Relaxed structures: Lu2Si2O7

In Lu2Si2O7, one Si atom in 8 was replaced by Ge, In or Bi. All runs used one cell of 44 atoms, in which the atoms and the lattice relaxed.

Ge substituting for Si in Lu2Si2O7 (C2/m), 1 in 8, relaxed in HSE06:
44
Lattice="4.3798 4.4464 -4.6642 4.3798 -4.4464 -4.6642 -4.7925 0 -9.2958" pbc="T T T"
O 3.435 0 -16.25
Si 1.862 0 -15.88
O 1.565 -1.341 -15.001
O 1.565 1.341 -15.001
O 1.003 -3.011 -12.996
O 4.357 -1.34 -12.952
O 4.357 1.34 -12.952
O 1.003 3.011 -12.996
O 0.082 0 -12.625
O 6.881 0 -12.62
Si 4.055 0 -12.065
O 2.48 0 -11.664
Si 0.914 0 -11.227
Si 7.688 0 -11.214
O 4.859 0 -10.654
O -1.894 0 -10.643
O 0.63 -1.339 -10.331
O 0.63 1.339 -10.331
Lu 1.996 -2.732 -9.27
Lu -1.391 -1.725 -9.342
Lu 5.37 -1.702 -9.322
Lu -1.391 1.725 -9.342
Lu 5.37 1.702 -9.322
Lu 1.996 2.732 -9.27
O 3.37 -1.338 -8.286
O 3.37 1.338 -8.286
O -0.956 0 -7.966
O 5.858 0 -7.998
Ge -3.651 0 -7.395
Si 3.046 0 -7.412
O 1.458 0 -7.046
Si -0.107 0 -6.57
O 3.836 0 -5.995
O -2.832 0 -5.876
O 3.001 -3.109 -5.665
O -0.372 -1.339 -5.672
O -0.372 1.339 -5.672
O 3.001 3.109 -5.665
Lu 4.363 -1.685 -4.675
Lu 4.363 1.685 -4.675
O 2.353 -1.336 -3.638
O 2.353 1.336 -3.638
Si 2.066 0 -2.744
O 0.502 0 -2.292

Ge substituting for Si in Lu2Si2O7 (C2/m), 1 in 8, relaxed in PBEsol:
44
Lattice="4.3617 4.4203 -4.6664 4.3617 -4.4203 -4.6664 -4.7737 0 -9.3011" pbc="T T T"
O 3.428 0 -16.245
Si 1.844 0 -15.889
O 1.546 -1.35 -15.007
O 1.546 1.35 -15.007
O 1.008 -2.972 -13.003
O 4.349 -1.349 -12.961
O 4.349 1.349 -12.961
O 1.008 2.972 -13.003
O 0.059 0 -12.641
O 6.833 0 -12.637
Si 4.051 0 -12.071
O 2.468 0 -11.676
Si 0.896 0 -11.237
Si 7.641 0 -11.222
O -1.867 0 -10.64
O 4.856 0 -10.649
O 0.618 -1.347 -10.334
O 0.618 1.347 -10.334
Lu -1.385 -1.723 -9.35
Lu -1.385 1.723 -9.35
Lu 1.988 -2.708 -9.275
Lu 5.347 -1.697 -9.327
Lu 5.347 1.697 -9.327
Lu 1.988 2.708 -9.275
O 3.369 -1.346 -8.292
O 3.369 1.346 -8.292
O -0.98 0 -7.98
O 5.821 0 -8.011
Ge -3.615 0 -7.398
Si 3.044 0 -7.414
O 1.446 0 -7.06
Si -0.125 0 -6.577
O 3.834 0 -5.988
O -2.795 0 -5.867
O 2.976 -3.075 -5.666
O -0.381 -1.348 -5.672
O -0.381 1.348 -5.672
O 2.976 3.075 -5.666
Lu 4.341 -1.681 -4.677
Lu 4.341 1.681 -4.677
O 2.352 -1.344 -3.643
O 2.352 1.344 -3.643
Si 2.07 0 -2.743
O 0.5 0 -2.289

Ge substituting for Si in Lu2Si2O7 (C2/m), 1 in 8, relaxed in r2SCAN:
44
Lattice="4.3751 4.4251 -4.6584 4.3751 -4.4251 -4.6584 -4.7917 0 -9.2883" pbc="T T T"
O 3.43 0 -16.227
Si 1.853 0 -15.868
O 1.552 -1.342 -14.989
O 1.552 1.342 -14.989
O 1.004 -2.987 -12.978
O 1.004 2.987 -12.978
O 4.356 -1.341 -12.935
O 4.356 1.341 -12.935
O 0.073 0 -12.618
O 6.869 0 -12.612
Si 4.051 0 -12.049
O 2.474 0 -11.656
Si 0.907 0 -11.222
Si 7.675 0 -11.205
O -1.892 0 -10.628
O 4.854 0 -10.636
O 0.622 -1.339 -10.324
O 0.622 1.339 -10.324
Lu 1.992 -2.712 -9.26
Lu -1.392 -1.723 -9.335
Lu 5.363 -1.699 -9.312
Lu -1.392 1.723 -9.335
Lu 5.363 1.699 -9.312
Lu 1.992 2.712 -9.26
O 3.374 -1.338 -8.274
O 3.374 1.338 -8.274
O -0.963 0 -7.965
O 5.851 0 -7.994
Ge -3.645 0 -7.384
Si 3.044 0 -7.4
O 1.454 0 -7.044
Si -0.113 0 -6.57
O 3.832 0 -5.982
O -2.827 0 -5.863
O 2.99 -3.088 -5.662
O -0.38 -1.34 -5.67
O -0.38 1.34 -5.67
O 2.99 3.088 -5.662
Lu 4.356 -1.682 -4.669
Lu 4.356 1.682 -4.669
O 2.355 -1.336 -3.631
O 2.355 1.336 -3.631
Si 2.066 0 -2.736
O 0.501 0 -2.287

In substituting for Si in Lu2Si2O7 (C2/m), 1 in 8, spin-polarized, relaxed in HSE06:
44
Lattice="4.373 4.4996 -4.7438 4.373 -4.4996 -4.7438 -4.7344 0 -9.4075" pbc="T T T"
O 3.53 0 -16.156
Si 1.925 0 -16.138
O 1.514 -1.359 -15.345
O 1.514 1.359 -15.345
O 1.146 -2.744 -13.258
O 1.146 2.744 -13.258
O 4.391 -1.343 -13.15
O 4.391 1.343 -13.15
O 0.084 0 -12.763
O 6.888 0 -12.761
Si 4.077 0 -12.252
O 2.505 0 -11.88
Si 0.958 0 -11.383
Si 7.689 0 -11.354
O -1.847 0 -10.786
O 4.856 0 -10.82
O 0.715 -1.335 -10.449
O 0.715 1.335 -10.449
Lu -1.375 -1.836 -9.585
Lu -1.375 1.836 -9.585
Lu 5.388 -1.71 -9.467
Lu 5.388 1.71 -9.467
Lu 2.021 -2.703 -9.283
Lu 2.021 2.703 -9.283
O 3.409 -1.33 -8.382
O 3.409 1.33 -8.382
O 5.975 0 -8.212
O -1.056 0 -8.026
In -3.487 0 -7.694
Si 3.029 0 -7.518
O 1.415 0 -7.231
Si -0.132 0 -6.67
O 3.763 0 -6.092
O -2.729 0 -5.755
O 3.009 -3.153 -5.732
O -0.391 -1.333 -5.74
O -0.391 1.333 -5.74
O 3.009 3.153 -5.732
Lu 4.35 -1.654 -4.773
Lu 4.35 1.654 -4.773
O 2.314 -1.334 -3.7
O 2.314 1.334 -3.7
Si 2.055 0 -2.788
O 0.51 0 -2.278

In substituting for Si in Lu2Si2O7 (C2/m), 1 in 8, spin-polarized, relaxed in PBEsol:
44
Lattice="4.3639 4.4535 -4.7471 4.3639 -4.4535 -4.7471 -4.734 0 -9.4227" pbc="T T T"
Si 1.872 0 -16.154
O 3.479 0 -16.235
O 1.491 -1.37 -15.345
O 1.491 1.37 -15.345
O 1.135 -2.712 -13.266
O 1.135 2.712 -13.266
O 4.369 -1.352 -13.156
O 4.369 1.352 -13.156
O 0.038 0 -12.783
O 6.858 0 -12.76
Si 4.063 0 -12.261
O 2.479 0 -11.897
Si 0.928 0 -11.396
Si 7.662 0 -11.35
O -1.836 0 -10.794
O 4.849 0 -10.823
O 0.678 -1.347 -10.472
O 0.678 1.347 -10.472
Lu -1.367 -1.819 -9.574
Lu -1.367 1.819 -9.574
Lu 5.356 -1.707 -9.488
Lu 5.356 1.707 -9.488
Lu 2.004 -2.722 -9.338
Lu 2.004 2.722 -9.338
O 3.413 -1.343 -8.409
O 3.413 1.343 -8.409
O 5.914 0 -8.214
O -1.038 0 -8.085
In -3.411 0 -7.593
Si 3.032 0 -7.544
O 1.416 0 -7.262
Si -0.14 0 -6.69
O 3.78 0 -6.101
O -0.348 -1.353 -5.764
O -0.348 1.353 -5.764
O 2.989 -3.106 -5.718
O -2.637 0 -5.74
O 2.989 3.106 -5.718
Lu 4.324 -1.654 -4.772
Lu 4.324 1.654 -4.772
O 2.317 -1.341 -3.703
O 2.317 1.341 -3.703
Si 2.058 0 -2.792
O 0.512 0 -2.264

In substituting for Si in Lu2Si2O7 (C2/m), 1 in 8, spin-polarized, relaxed in r2SCAN:
44
Lattice="4.3699 4.4742 -4.7412 4.3699 -4.4742 -4.7412 -4.7244 0 -9.3962" pbc="T T T"
O 3.532 0 -16.156
Si 1.922 0 -16.124
O 1.511 -1.36 -15.335
O 1.511 1.36 -15.335
O 1.163 -2.702 -13.222
O 1.163 2.702 -13.222
O 4.392 -1.345 -13.133
O 4.392 1.345 -13.133
O 0.076 0 -12.753
O 6.881 0 -12.75
Si 4.075 0 -12.237
O 2.502 0 -11.874
Si 0.956 0 -11.376
Si 7.681 0 -11.344
O -1.838 0 -10.766
O 4.855 0 -10.806
O 0.712 -1.335 -10.44
O 0.712 1.335 -10.44
Lu -1.367 -1.832 -9.576
Lu -1.367 1.832 -9.576
Lu 5.38 -1.709 -9.463
Lu 5.38 1.709 -9.463
Lu 2.015 -2.701 -9.29
Lu 2.015 2.701 -9.29
O 3.415 -1.332 -8.38
O 3.415 1.332 -8.38
O 5.969 0 -8.212
O -1.047 0 -8.04
In -3.441 0 -7.664
Si 3.032 0 -7.516
O 1.417 0 -7.235
Si -0.131 0 -6.677
O 3.765 0 -6.087
O 3 -3.128 -5.724
O -0.382 -1.336 -5.746
O -2.698 0 -5.738
O -0.382 1.336 -5.746
O 3 3.128 -5.724
Lu 4.342 -1.652 -4.764
Lu 4.342 1.652 -4.764
O 2.314 -1.334 -3.693
O 2.314 1.334 -3.693
Si 2.054 0 -2.779
O 0.509 0 -2.267

Bi substituting for Si in Lu2Si2O7 (C2/m), 1 in 8, spin-polarized, relaxed in HSE06:
44
Lattice="4.4443 4.5046 -4.733 4.414 -4.4682 -4.727 -4.7322 -0.0097 -9.3204" pbc="T T T"
Si 1.905 -0.139 -15.956
O 3.46 -0.71 -15.891
O 1.32 -1.476 -15.268
O 1.779 1.252 -15.125
O 1.213 2.892 -13.159
O 1.263 -2.589 -13.073
O 4.501 -1.312 -13.077
O 4.498 1.381 -13.087
O 0.153 0.041 -12.692
O 7.016 0.045 -12.725
Bi 0.644 -4.376 -12.216
Si 4.175 0.033 -12.204
O 2.595 0.021 -11.818
Si 1.046 0.012 -11.323
Si 7.81 0.054 -11.316
O 4.961 0.04 -10.774
O -1.818 0.04 -10.705
O 0.751 -1.33 -10.412
O 0.792 1.344 -10.402
Lu -1.29 1.896 -9.587
Lu -1.28 -1.7 -9.409
Lu 5.472 -1.667 -9.44
Lu 5.447 1.75 -9.44
Lu 2.108 -2.728 -9.305
Lu 2.094 2.793 -9.332
O 3.479 -1.286 -8.374
O 3.473 1.379 -8.38
O 6.098 0.053 -8.15
O -0.954 0.059 -8.037
Si 3.078 0.047 -7.523
O 1.483 0.032 -7.2
Si -0.077 0.041 -6.649
O 3.832 0.071 -6.087
O -2.711 0.025 -5.808
O 3.029 -3.12 -5.692
O -0.305 -1.311 -5.74
O -0.288 1.368 -5.708
O 3.109 3.182 -5.697
Lu 4.432 1.68 -4.765
Lu 4.298 -1.605 -4.743
O 2.313 -1.311 -3.656
O 2.382 1.349 -3.712
Si 2.066 0.046 -2.777
O 0.522 0.056 -2.262

Bi substituting for Si in Lu2Si2O7 (C2/m), 1 in 8, spin-polarized, relaxed in PBEsol:
44
Lattice="4.41 4.4708 -4.734 4.3919 -4.453 -4.7341 -4.7102 -0.0096 -9.3361" pbc="T T T"
Si 1.881 -0.145 -15.988
O 3.443 -0.716 -15.89
O 1.295 -1.508 -15.319
O 1.746 1.251 -15.146
O 1.213 2.806 -13.165
O 1.262 -2.541 -13.101
O 4.474 -1.339 -13.096
O 4.475 1.375 -13.107
O 0.116 0.034 -12.715
O 6.947 0.028 -12.742
Bi 0.696 -4.365 -12.241
Si 4.157 0.018 -12.219
O 2.57 0.017 -11.842
Si 1.018 0.005 -11.341
Si 7.744 0.038 -11.325
O 4.941 0.025 -10.777
O -1.794 0.035 -10.709
O 0.736 -1.348 -10.425
O 0.772 1.339 -10.404
Lu -1.297 1.899 -9.612
Lu 5.407 1.735 -9.453
Lu -1.275 -1.711 -9.434
Lu 5.438 -1.672 -9.447
Lu 2.093 -2.713 -9.312
Lu 2.072 2.757 -9.331
O 3.472 -1.303 -8.384
O 3.463 1.376 -8.383
O 6.058 0.049 -8.176
O -1.002 0.055 -8.053
Si 3.06 0.035 -7.529
O 1.453 0.019 -7.233
Si -0.11 0.037 -6.659
O 3.814 0.055 -6.084
O -2.656 0.024 -5.79
O 3.003 -3.093 -5.697
O -0.318 -1.325 -5.744
O -0.296 1.376 -5.712
O 3.068 3.143 -5.694
Lu 4.392 1.664 -4.772
Lu 4.273 -1.61 -4.744
O 2.306 -1.323 -3.663
O 2.376 1.352 -3.72
Si 2.068 0.042 -2.777
O 0.519 0.054 -2.259

Bi substituting for Si in Lu2Si2O7 (C2/m), 1 in 8, spin-polarized, relaxed in r2SCAN:
44
Lattice="4.4414 4.4848 -4.7269 4.4084 -4.4457 -4.7206 -4.7245 -0.0106 -9.3051" pbc="T T T"
Si 1.896 -0.149 -15.93
O 3.449 -0.73 -15.837
O 1.299 -1.5 -15.272
O 1.773 1.241 -15.09
O 4.51 -1.316 -13.054
O 4.499 1.38 -13.068
O 1.214 2.882 -13.133
O 1.285 -2.545 -13.046
O 0.149 0.044 -12.675
O 7.008 0.049 -12.716
Bi 0.616 -4.333 -12.195
Si 4.178 0.031 -12.185
O 2.595 0.016 -11.805
Si 1.046 0.009 -11.309
Si 7.8 0.058 -11.306
O 4.961 0.043 -10.754
O -1.807 0.038 -10.683
O 0.744 -1.333 -10.398
O 0.796 1.338 -10.383
Lu -1.281 1.884 -9.566
Lu -1.282 -1.697 -9.39
Lu 5.467 -1.659 -9.427
Lu 5.444 1.752 -9.429
Lu 2.106 -2.707 -9.293
Lu 2.097 2.777 -9.326
O 3.487 -1.281 -8.362
O 3.483 1.384 -8.364
O 6.103 0.06 -8.144
O -0.947 0.065 -8.038
Si 3.082 0.051 -7.509
O 1.486 0.034 -7.193
Si -0.076 0.045 -6.648
O 3.834 0.072 -6.072
O -2.704 0.029 -5.803
O 3.02 -3.094 -5.691
O -0.308 -1.309 -5.739
O -0.291 1.371 -5.702
O 3.099 3.165 -5.691
Lu 4.425 1.681 -4.755
Lu 4.294 -1.601 -4.732
O 2.385 1.348 -3.709
O 2.316 -1.311 -3.648
Si 2.067 0.047 -2.769
O 0.522 0.054 -2.258
